Relaxed structures from a DFT study of Ta on Pb's site in PbTiO3 (P4mm)

They can include metastable forms and reference structures, such as a clean host or a free molecule. Learned potentials proposed many of the starting structures, and made any amorphous part.

A periodic cell (O36Pb11TaTi12, charge +3), relaxed in r2SCAN:
60
Lattice="7.6846 -3.8423 4.4826 3.8423 7.6846 -4.4826 -3.8423 7.6846 4.4826" pbc="T T T"
Ta 3.828 7.668 -4.085
O 3.823 5.915 -2.919
Ti 5.78 5.742 -2.285
O 1.94 9.6 -0.559
O 1.916 5.791 -0.521
O 5.684 5.786 -0.531
Pb 7.728 3.828 0.089
Pb -0.04 3.909 0.133
Pb 0.023 7.703 0.074
Pb 7.668 7.7 0.083
Pb 3.8 11.481 0.138
Pb 3.872 3.897 0.162
Pb 3.843 7.726 0.177
Pb -0.055 11.477 0.164
O -0.019 1.753 1.547
O 1.716 -0.025 1.578
O 9.789 3.84 1.557
O 7.744 5.686 1.649
O 5.853 -0.048 1.729
O 3.797 1.824 1.73
O 7.758 1.987 1.662
O 1.844 3.81 1.739
O 5.728 3.829 1.672
O 3.836 5.744 1.743
O 1.825 11.559 1.74
O -0.057 5.815 1.794
O 1.942 7.715 1.753
O 5.838 7.738 1.761
O -0.046 9.556 1.827
O 3.878 9.701 1.808
Ti 1.915 1.925 2.148
Ti 5.802 1.896 2.099
Ti 5.786 5.789 2.117
Ti 5.88 9.73 2.09
Ti 9.6 1.874 2.208
Ti 1.869 5.8 2.167
Ti 9.594 5.807 2.171
Ti 1.888 9.598 2.23
O 6.321 -2.473 3.771
O 5.84 1.896 3.85
O -2.481 6.305 3.804
O -2.478 9.028 3.819
O 6.338 10.184 3.771
O 1.844 1.846 3.897
O 5.845 5.771 3.868
O 1.923 5.864 3.924
O 1.907 9.56 3.989
Pb 3.896 3.864 4.313
Pb 3.811 7.659 4.532
Pb 0.028 7.636 4.612
O 3.857 1.935 5.906
O 1.943 3.861 5.904
O 3.877 5.756 5.928
O 5.73 3.845 5.95
O 5.783 0.009 6.249
O -0.008 5.785 6.3
O 5.798 7.676 6.309
Ti 5.657 2.046 6.601
Ti 5.675 5.642 6.629
Ti 2.061 5.661 6.565

A periodic cell (O36Pb11TaTi12, charge +3), relaxed in r2SCAN:
60
Lattice="7.6846 -3.8423 4.4826 3.8423 7.6846 -4.4826 -3.8423 7.6846 4.4826" pbc="T T T"
Ta 3.887 7.622 -3.975
O 3.846 5.896 -2.862
Ti 5.801 5.725 -2.253
O 1.96 9.611 -0.565
O 1.918 5.815 -0.483
O 5.73 5.766 -0.498
Pb -0.068 3.896 0.113
Pb 7.745 3.862 0.1
Pb 0.02 7.718 0.102
Pb 7.698 7.714 0.098
Pb 3.818 11.477 0.147
Pb 3.879 3.92 0.186
Pb 3.865 7.758 0.223
Pb -0.054 11.449 0.208
O 1.737 -0.036 1.64
O -0.002 1.747 1.553
O 9.814 3.843 1.573
O 5.829 -0.006 1.677
O 3.784 1.844 1.74
O 7.759 2 1.698
O 5.73 3.844 1.699
O 7.745 5.69 1.688
O 1.84 3.825 1.767
O -0.054 5.835 1.809
O 3.846 5.759 1.765
O 1.95 7.731 1.763
O 5.847 7.754 1.815
O 3.897 9.704 1.84
O 1.844 11.552 1.761
O -0.051 9.565 1.852
Ti 5.798 1.931 2.109
Ti 5.924 9.782 2.126
Ti 1.924 1.959 2.181
Ti 1.869 5.813 2.167
Ti 5.788 5.82 2.152
Ti 9.6 5.813 2.163
Ti 9.59 1.873 2.25
Ti 1.896 9.607 2.251
O 6.031 -2.144 3.832
O -2.582 8.949 3.832
O 6.431 10.298 3.792
O 1.835 1.898 3.931
O 5.838 1.879 3.86
O 5.835 5.79 3.908
O 1.922 5.887 3.924
O -2.396 6.24 3.859
O 1.906 9.584 4.008
Pb 3.878 3.892 4.352
Pb 3.809 7.676 4.544
Pb 0.029 7.667 4.592
O 3.87 1.949 5.94
O 1.948 3.891 5.95
O 5.724 3.852 5.978
O 3.862 5.789 5.968
O 5.796 0.019 6.25
O -0.017 5.81 6.265
O 5.8 7.681 6.368
Ti 5.681 2.041 6.634
Ti 1.984 5.745 6.578
Ti 5.629 5.629 6.663

A periodic cell (O36Pb11TaTi12, charge +3), relaxed in r2SCAN:
60
Lattice="7.6846 -3.8423 4.4826 3.8423 7.6846 -4.4826 -3.8423 7.6846 4.4826" pbc="T T T"
Ta 3.736 7.756 -3.973
O 3.805 5.952 -2.944
Ti 5.775 5.749 -2.345
O 5.674 5.805 -0.591
O 1.884 9.683 -0.55
O 1.941 5.784 -0.53
Pb 7.68 3.841 0.081
Pb -0.021 3.887 0.052
Pb 3.89 3.899 0.126
Pb 0.029 7.694 0.07
Pb 7.645 7.717 0.05
Pb 3.788 11.51 0.111
Pb 3.875 7.766 0.201
Pb -0.047 11.452 0.17
O 1.694 -0.011 1.53
O -0.039 1.784 1.599
O 7.761 1.978 1.642
O 9.738 3.884 1.608
O 5.857 -0.054 1.7
O 3.805 1.813 1.71
O 1.874 3.794 1.705
O 5.736 3.838 1.651
O 3.848 5.75 1.719
O 7.71 5.712 1.658
O -0.004 5.774 1.665
O 1.944 7.715 1.738
O 1.816 11.557 1.745
O 5.82 7.747 1.787
O -0.054 9.547 1.846
O 3.893 9.7 1.845
Ti 1.948 1.934 2.141
Ti 5.798 1.891 2.066
Ti 1.901 5.787 2.119
Ti 5.778 5.809 2.138
Ti 5.932 9.776 2.116
Ti 9.591 1.838 2.204
Ti 9.549 5.828 2.174
Ti 1.905 9.595 2.234
O 6.213 -2.35 3.818
O 5.836 1.872 3.816
O -1.998 5.839 3.843
O -2.602 8.898 3.804
O 6.458 10.307 3.773
O 1.913 1.827 3.891
O 5.829 5.759 3.89
O 1.896 5.851 3.878
O 1.926 9.573 3.994
Pb 3.911 3.828 4.344
Pb 0.017 7.597 4.549
Pb 3.806 7.638 4.53
O 3.881 1.915 5.947
O 1.96 3.872 5.921
O 3.87 5.743 5.937
O 5.754 3.804 5.976
O 5.801 -0.019 6.135
O -0.004 5.792 6.267
O 5.786 7.656 6.356
Ti 5.767 1.926 6.579
Ti 5.646 5.568 6.639
Ti 2.03 5.684 6.577

A periodic cell (O69Pb22TaTi23, charge +3), relaxed in r2SCAN:
115
Lattice="-11.5269 3.8423 0 0 -11.5269 4.4826 -3.8423 7.6846 8.9651" pbc="T T T"
Ta -11.515 3.839 0.381
O -1.716 0.001 1.546
O -11.518 2.106 1.55
O -9.787 3.841 1.534
O -3.796 -1.83 1.696
O -9.661 0.049 1.683
O -5.808 0.014 1.664
O -3.782 1.843 1.675
O -7.725 2.008 1.652
Ti -9.624 -1.953 2.146
Ti -5.765 -1.911 2.127
Ti -9.574 1.911 2.145
Ti -5.763 1.928 2.094
Ti -1.917 1.939 2.137
Ti -1.927 -1.936 2.159
O -5.772 1.96 3.847
O -5.709 -5.815 3.929
O -1.881 -5.759 3.915
O -9.615 -1.912 3.9
O -5.793 -1.93 3.885
O -1.882 -1.887 3.906
O -1.876 1.931 3.886
O -9.595 1.967 3.891
O -9.597 5.748 3.874
Pb -7.684 -7.699 4.501
Pb -11.493 -3.825 4.514
Pb -3.863 -7.633 4.562
Pb -7.623 -3.772 4.561
Pb -3.809 -3.827 4.598
Pb -11.49 0.026 4.6
Pb -3.837 0.029 4.629
Pb -7.669 0.056 4.602
Pb -3.847 3.817 4.569
Pb -11.493 3.893 4.643
Pb -7.634 3.901 4.676
O -11.511 -5.95 6.018
O -5.714 -7.707 6.08
O -1.827 -7.745 6.106
O -7.726 -5.861 6.101
O -3.813 -5.798 6.147
O -9.643 -3.893 6.124
O -5.782 -3.862 6.138
O -7.693 -1.959 6.117
O -11.492 -1.924 6.119
O -1.898 -3.84 6.184
O -3.84 -1.925 6.188
O -9.575 0.018 6.212
O -5.779 0.021 6.178
O -11.487 1.945 6.199
O -3.842 1.919 6.201
O -7.66 1.964 6.207
O -13.443 3.868 6.186
O -9.576 3.882 6.241
O -11.522 5.794 6.239
O -5.707 3.908 6.297
O -7.625 5.833 6.322
O -13.49 7.743 6.295
Ti -5.769 -5.787 6.556
Ti -1.872 -5.771 6.574
Ti -9.577 -5.743 6.608
Ti -9.597 -1.906 6.607
Ti -5.766 -1.894 6.605
Ti -13.409 1.953 6.618
Ti -5.64 5.883 6.593
Ti -9.578 1.948 6.671
Ti -5.754 1.962 6.683
Ti -13.441 5.795 6.675
Ti -9.579 5.783 6.701
O -5.804 -5.819 8.305
O -13.38 -1.971 8.326
O -5.19 6.327 8.28
O -13.991 10.154 8.27
O -9.593 -1.937 8.368
O -5.816 -1.889 8.356
O -5.761 1.918 8.442
O -13.394 1.97 8.374
O -9.561 1.965 8.44
O -13.448 5.749 8.438
O -9.637 5.816 8.466
Pb -3.829 -3.851 8.794
Pb -3.844 0.017 9.031
Pb -7.672 7.687 9.028
Pb -7.717 -3.836 9.07
Pb -7.635 -0.054 9.148
Pb -11.468 -0.026 9.059
Pb -11.571 3.79 9.133
Pb -7.738 3.759 9.104
Pb -3.831 3.832 9.051
Pb -11.498 7.611 9.066
Pb -11.548 -3.793 9.166
O -3.833 -5.725 10.395
O -5.712 -3.846 10.396
O -3.837 -1.954 10.399
O -13.467 -0.005 10.389
O -3.837 1.931 10.64
O -9.621 -3.828 10.701
O -9.549 -0.013 10.697
O -7.653 1.95 10.676
O -9.582 3.844 10.682
O -5.688 3.895 10.657
O -11.544 5.783 10.66
O -7.623 -1.983 10.78
O -11.56 -1.862 10.783
O -5.715 -0.051 10.783
O -11.555 1.874 10.788
O -13.484 3.788 10.776
Ti -13.553 1.799 11.048
Ti -5.642 -2.038 11.064
Ti -13.546 -1.813 11.062
Ti -9.616 1.898 11.135
Ti -5.736 1.894 11.123
Ti -9.585 -1.93 11.172
O -13.996 1.357 12.737
O -5.204 -2.478 12.754
O -9.588 -1.932 12.93

A periodic cell (O36Pb11TaTi12, charge +3), relaxed in r2SCAN:
60
Lattice="7.6846 -3.8423 4.4826 3.8423 7.6846 -4.4826 -3.8423 7.6846 4.4826" pbc="T T T"
Ta 3.893 7.733 -3.987
O 3.832 5.944 -2.938
Ti 5.793 5.706 -2.28
O 1.486 1.47 -0.598
O 1.902 5.782 -0.593
O 1.887 9.569 -0.569
O 5.66 5.733 -0.533
Pb 7.729 3.771 0.036
Pb 3.862 3.879 0.139
Pb -0.023 7.698 0.067
Pb 3.788 7.671 0.127
Pb 7.664 7.69 0.073
Pb 3.812 11.48 0.125
Pb -0.055 3.948 0.157
O 9.803 3.836 1.528
O 1.734 -0.003 1.623
O -0.003 1.766 1.598
O 7.732 5.67 1.623
O 5.799 7.683 1.644
O 3.813 1.831 1.743
O 7.731 1.981 1.652
O 1.838 3.828 1.733
O 5.721 3.805 1.661
O 3.807 5.729 1.714
O 1.918 7.693 1.724
O 3.816 9.662 1.703
O 1.807 11.552 1.726
O 5.832 -0.069 1.771
O -0.089 5.801 1.808
O -0.065 9.541 1.808
Ti 5.762 9.612 2.048
Ti 5.792 1.87 2.116
Ti 9.584 1.868 2.136
Ti 5.76 5.744 2.067
Ti 1.943 1.959 2.156
Ti 1.844 5.802 2.174
Ti 9.56 5.813 2.168
Ti 1.853 9.586 2.186
O 6.434 -2.604 3.773
O 5.835 5.793 3.821
O -2.625 6.421 3.794
O 5.923 9.729 3.793
O 1.846 1.888 3.899
O 5.83 1.899 3.871
O 1.9 5.831 3.93
O 1.903 9.548 3.947
Pb 3.86 3.851 4.335
Pb 3.832 7.663 4.508
Pb 0.08 7.634 4.642
Pb 7.582 7.666 4.569
O 3.829 1.907 5.923
O 1.915 3.837 5.932
O 3.878 5.749 5.945
O 5.708 3.853 5.961
O 5.756 0.008 6.276
O -0.013 5.769 6.324
O 5.798 7.667 6.255
Ti 5.587 2.084 6.611
Ti 2.1 5.603 6.586
Ti 5.694 5.669 6.656

A periodic cell (O36Pb11TaTi12, charge +3), relaxed in r2SCAN:
60
Lattice="7.6846 -3.8423 4.4826 3.8423 7.6846 -4.4826 -3.8423 7.6846 4.4826" pbc="T T T"
Ta 3.62 7.699 -3.907
O 3.751 5.92 -2.903
Ti 5.791 5.738 -2.385
O 1.587 1.633 -0.586
O 5.697 5.814 -0.628
O 1.878 5.725 -0.514
O 1.875 9.67 -0.519
Pb 7.617 7.73 0.045
Pb -0.017 3.849 0.064
Pb 7.584 3.823 0.059
Pb 3.859 3.866 0.103
Pb -0.012 7.685 0.106
Pb -0.027 11.486 0.125
Pb 3.816 11.512 0.104
Pb 3.881 7.738 0.194
O 1.626 -0.035 1.453
O -0.093 1.753 1.607
O 7.722 1.978 1.647
O 5.718 3.82 1.624
O 5.855 -0.072 1.742
O 3.799 1.786 1.667
O 1.847 3.783 1.693
O 9.713 3.848 1.676
O 3.832 5.735 1.699
O 7.699 5.685 1.663
O -0.026 5.764 1.717
O 1.929 7.699 1.734
O 1.82 11.556 1.714
O 5.803 7.728 1.774
O -0.032 9.57 1.791
O 3.886 9.681 1.808
Ti 1.932 1.907 2.053
Ti 5.769 1.863 2.076
Ti 1.895 5.772 2.123
Ti 5.759 5.781 2.122
Ti 5.903 9.739 2.132
Ti 9.536 1.813 2.218
Ti 9.515 5.854 2.211
Ti 1.914 9.588 2.187
O 6.318 -2.475 3.823
O 1.905 1.77 3.804
O 5.784 1.905 3.825
O 6.369 10.216 3.822
O 5.792 5.73 3.871
O -2.059 5.831 3.877
O 1.922 5.826 3.884
O 1.923 9.581 3.953
Pb 3.932 3.821 4.375
Pb 0.012 7.602 4.516
Pb 3.792 7.606 4.526
O 1.943 3.846 5.94
O 3.851 1.905 5.969
O 3.869 5.733 5.971
O 5.733 3.813 6.069
O 5.765 -0.02 6.188
O -0.002 5.792 6.255
O 5.759 7.664 6.277
Ti 5.743 1.944 6.612
Ti 2.079 5.649 6.59
Ti 5.724 5.657 6.652

A periodic cell (O36Pb11TaTi12, charge +3), relaxed in HSE06:
60
Lattice="7.6846 -3.8423 4.4826 3.8423 7.6846 -4.4826 -3.8423 7.6846 4.4826" pbc="T T T"
Ta 3.829 7.667 -4.059
O 3.821 5.923 -2.934
Ti 5.789 5.734 -2.292
O 1.916 5.8 -0.579
O 5.69 5.786 -0.579
O 1.94 9.594 -0.61
Pb 7.711 3.826 0.106
Pb 0.017 7.707 0.118
Pb 7.658 7.712 0.119
Pb -0.038 3.921 0.167
Pb 3.878 3.906 0.19
Pb 3.85 7.732 0.213
Pb -0.052 11.464 0.196
Pb 3.817 11.474 0.177
O -0.02 1.742 1.528
O 9.8 3.838 1.534
O 1.702 -0.026 1.56
O 7.743 5.684 1.648
O 5.853 -0.053 1.729
O 3.794 1.827 1.716
O 7.749 1.988 1.66
O 1.844 3.814 1.729
O 5.73 3.826 1.663
O 3.84 5.752 1.731
O 1.947 7.717 1.746
O 1.825 11.557 1.737
O -0.057 5.821 1.795
O 5.839 7.739 1.766
O -0.053 9.553 1.828
O 3.887 9.699 1.81
Ti 1.92 1.934 2.134
Ti 5.796 1.893 2.109
Ti 5.786 5.787 2.125
Ti 5.889 9.733 2.112
Ti 9.586 1.864 2.188
Ti 1.873 5.807 2.171
Ti 9.587 5.812 2.158
Ti 1.887 9.593 2.235
O 6.311 -2.457 3.76
O 1.854 1.861 3.846
O 5.831 1.901 3.819
O 5.834 5.765 3.837
O -2.466 6.293 3.791
O -2.467 9.039 3.808
O 6.331 10.171 3.761
O 1.924 5.851 3.889
O 1.905 9.562 3.953
Pb 3.891 3.864 4.342
Pb 0.042 7.638 4.644
Pb 3.804 7.651 4.574
O 3.861 1.941 5.924
O 1.955 3.86 5.924
O 3.877 5.75 5.947
O 5.722 3.844 5.966
O 5.777 0.009 6.245
O -0.005 5.779 6.293
O 5.789 7.671 6.3
Ti 5.657 2.053 6.621
Ti 2.066 5.656 6.589
Ti 5.67 5.635 6.651

A periodic cell (O36Pb11TaTi12, charge +2, net moment 1 μB), relaxed in HSE06:
60
Lattice="7.6846 -3.8423 4.4826 3.8423 7.6846 -4.4826 -3.8423 7.6846 4.4826" pbc="T T T"
Ta 3.835 7.671 -4.076
O 3.825 5.888 -2.913
Ti 5.78 5.747 -2.305
O 1.469 1.45 -0.641
O 1.924 5.812 -0.589
O 5.693 5.789 -0.59
O 1.943 9.585 -0.617
Pb 7.732 3.829 0.11
Pb 0.007 7.707 0.125
Pb 7.666 7.711 0.126
Pb -0.035 3.889 0.164
Pb 3.879 3.897 0.175
Pb 3.847 7.727 0.186
Pb -0.043 11.497 0.195
Pb 3.828 11.48 0.176
O 1.762 -0.026 1.57
O -0.017 1.779 1.552
O 9.745 3.84 1.55
O 7.729 5.702 1.647
O 5.846 -0.048 1.728
O 3.806 1.841 1.692
O 7.737 1.976 1.657
O 1.859 3.82 1.701
O 5.73 3.831 1.659
O 3.841 5.752 1.705
O 1.949 7.714 1.732
O 1.839 11.552 1.722
O -0.049 5.818 1.784
O 5.829 7.733 1.751
O -0.044 9.554 1.818
O 3.881 9.69 1.791
Ti 1.917 1.926 2.117
Ti 5.792 1.898 2.104
Ti 5.783 5.784 2.119
Ti 9.595 5.793 2.15
Ti 5.872 9.714 2.128
Ti 9.596 1.889 2.178
Ti 1.881 5.799 2.156
Ti 1.893 9.595 2.222
O 6.228 -2.371 3.795
O 1.866 1.874 3.832
O 5.815 1.912 3.815
O 5.818 5.758 3.831
O -2.375 6.204 3.823
O 6.243 10.075 3.797
O 1.937 5.826 3.871
O 1.912 9.57 3.939
Pb 3.883 3.86 4.386
Pb 0.015 7.642 4.641
Pb 3.812 7.65 4.592
O 3.858 1.932 5.953
O 5.727 3.844 5.993
O 1.95 3.856 5.954
O 3.872 5.753 5.972
O 5.775 0.009 6.231
O 0.003 5.769 6.277
O 5.784 7.673 6.285
Ti 5.671 2.035 6.631
Ti 2.045 5.668 6.605
Ti 5.683 5.656 6.659

A periodic cell (O36Pb11TaTi12, charge +3), relaxed in DD-RSH-CAM:
60
Lattice="7.6846 -3.8423 4.4826 3.8423 7.6846 -4.4826 -3.8423 7.6846 4.4826" pbc="T T T"
Ta 3.827 7.665 -4.051
O 3.822 5.926 -2.932
Ti 5.79 5.727 -2.302
O 1.92 5.807 -0.599
O 5.686 5.783 -0.601
O 1.945 9.588 -0.633
Pb 7.71 3.829 0.118
Pb 0.013 7.709 0.136
Pb 7.655 7.722 0.14
Pb -0.048 3.929 0.175
Pb 3.884 3.914 0.196
Pb 3.853 7.737 0.234
Pb -0.057 11.457 0.211
Pb 3.83 11.461 0.202
O -0.017 1.737 1.532
O 9.803 3.84 1.536
O 1.697 -0.028 1.563
O 5.849 -0.053 1.721
O 3.796 1.826 1.705
O 7.747 1.989 1.666
O 1.843 3.819 1.72
O 5.734 3.832 1.654
O 7.739 5.685 1.655
O 3.842 5.751 1.72
O 1.944 7.717 1.75
O 1.821 11.55 1.741
O -0.054 5.819 1.788
O 5.848 7.741 1.761
O -0.051 9.555 1.823
O 3.888 9.7 1.804
Ti 1.925 1.939 2.115
Ti 5.793 1.897 2.098
Ti 5.784 5.792 2.125
Ti 9.584 5.816 2.148
Ti 5.892 9.737 2.126
Ti 9.585 1.865 2.183
Ti 1.878 5.809 2.169
Ti 1.889 9.59 2.241
O 6.302 -2.45 3.758
O 1.861 1.864 3.817
O 5.819 1.91 3.796
O 5.823 5.757 3.823
O -2.462 6.289 3.786
O -2.463 9.041 3.805
O 6.328 10.167 3.764
O 1.937 5.846 3.873
O 1.909 9.56 3.945
Pb 3.891 3.862 4.363
Pb 3.805 7.641 4.591
Pb 0.046 7.631 4.654
O 3.857 1.942 5.938
O 1.956 3.857 5.939
O 5.723 3.844 5.976
O 3.873 5.749 5.96
O 5.78 0.012 6.242
O -0.009 5.777 6.286
O 5.787 7.672 6.298
Ti 5.652 2.059 6.625
Ti 2.067 5.649 6.597
Ti 5.665 5.629 6.656

A periodic cell (O36Pb11TaTi12, charge +2, net moment 1 μB), relaxed in DD-RSH-CAM:
60
Lattice="7.6846 -3.8423 4.4826 3.8423 7.6846 -4.4826 -3.8423 7.6846 4.4826" pbc="T T T"
Ta 3.835 7.671 -4.076
O 3.824 5.886 -2.922
Ti 5.777 5.746 -2.314
O 1.476 1.456 -0.647
O 1.928 5.816 -0.612
O 5.689 5.79 -0.612
O 1.949 9.582 -0.641
Pb 7.729 3.829 0.127
Pb 0.005 7.708 0.139
Pb 7.661 7.72 0.145
Pb -0.034 3.898 0.179
Pb 3.883 3.904 0.188
Pb 3.846 7.729 0.195
Pb -0.041 11.489 0.211
Pb 3.834 11.473 0.194
O -0.016 1.781 1.541
O 9.744 3.84 1.54
O 1.764 -0.026 1.562
O 5.846 -0.049 1.725
O 3.806 1.845 1.689
O 7.735 1.974 1.663
O 1.861 3.822 1.703
O 5.73 3.832 1.657
O 7.729 5.706 1.653
O 3.843 5.756 1.7
O 1.949 7.714 1.733
O 5.83 7.734 1.748
O 1.842 11.548 1.727
O -0.047 5.821 1.781
O -0.044 9.552 1.815
O 3.882 9.688 1.787
Ti 1.917 1.925 2.108
Ti 5.79 1.899 2.104
Ti 5.783 5.784 2.119
Ti 9.598 5.793 2.139
Ti 5.875 9.715 2.135
Ti 9.596 1.889 2.167
Ti 1.883 5.8 2.157
Ti 1.892 9.593 2.224
O 6.219 -2.364 3.79
O 1.869 1.875 3.811
O 5.808 1.915 3.802
O 5.811 5.753 3.819
O -2.368 6.199 3.816
O 6.236 10.069 3.794
O 1.944 5.825 3.86
O 1.912 9.568 3.929
Pb 3.883 3.86 4.406
Pb 3.807 7.642 4.612
Pb 0.019 7.642 4.657
O 3.858 1.934 5.967
O 5.727 3.845 6.003
O 1.95 3.854 5.968
O 3.869 5.749 5.985
O 5.774 0.01 6.228
O 0.001 5.764 6.273
O 5.782 7.672 6.282
Ti 5.673 2.037 6.635
Ti 2.043 5.666 6.611
Ti 5.681 5.655 6.663
